Relaxed structures: Mn3Fe2Ge3

In Mn3Fe2Ge3, one Ge atom in 12 was replaced by Al or Si. All runs used one cell of 32 atoms, in which the atoms and the lattice relaxed.

Al substituting for Ge in Mn3Fe2Ge3 (P63/mcm), 1 in 12, spin-polarized, relaxed in PBEsol:
{"group": "Amm2", "cell": {"a": 9.549, "b": 12.153, "c": 6.987}, "sites": [["Al", "2b", 0.5, 0, 0.5951], ["Fe", "8f", 0.1247, 0.1664, 0.4996], ["Fe", "8f", 0.3744, 0.1691, 0.4993], ["Ge", "2a", 0, 0, 0.6056], ["Ge", "4c", 0.2563, 0, 0.3989], ["Ge", "4d", 0, 0.1973, 0.197], ["Ge", "4e", 0.5, 0.1985, 0.1988], ["Ge", "8f", 0.2504, 0.1968, 0.8024], ["Mn", "2a", 0, 0, 0.2422], ["Mn", "2b", 0.5, 0, 0.2233], ["Mn", "4c", 0.2524, 0, 0.7652], ["Mn", "4d", 0, 0.1202, 0.8794], ["Mn", "4e", 0.5, 0.1163, 0.8822], ["Mn", "8f", 0.2491, 0.1196, 0.1215]]}

Si substituting for Ge in Mn3Fe2Ge3 (P63/mcm), 1 in 12, spin-polarized, relaxed in PBEsol:
{"group": "Amm2", "cell": {"a": 9.54, "b": 12.053, "c": 6.994}, "sites": [["Fe", "8f", 0.1251, 0.1669, 0.501], ["Fe", "8f", 0.3763, 0.1646, 0.5014], ["Ge", "2a", 0, 0, 0.607], ["Ge", "4c", 0.2512, 0, 0.3958], ["Ge", "4d", 0, 0.198, 0.1994], ["Ge", "4e", 0.5, 0.197, 0.1956], ["Ge", "8f", 0.2505, 0.198, 0.8026], ["Mn", "2a", 0, 0, 0.2437], ["Mn", "2b", 0.5, 0, 0.2445], ["Mn", "4c", 0.259, 0, 0.7558], ["Mn", "4d", 0, 0.1176, 0.8843], ["Mn", "4e", 0.5, 0.1155, 0.8762], ["Mn", "8f", 0.2491, 0.1178, 0.1178], ["Si", "2b", 0.5, 0, 0.5994]]}
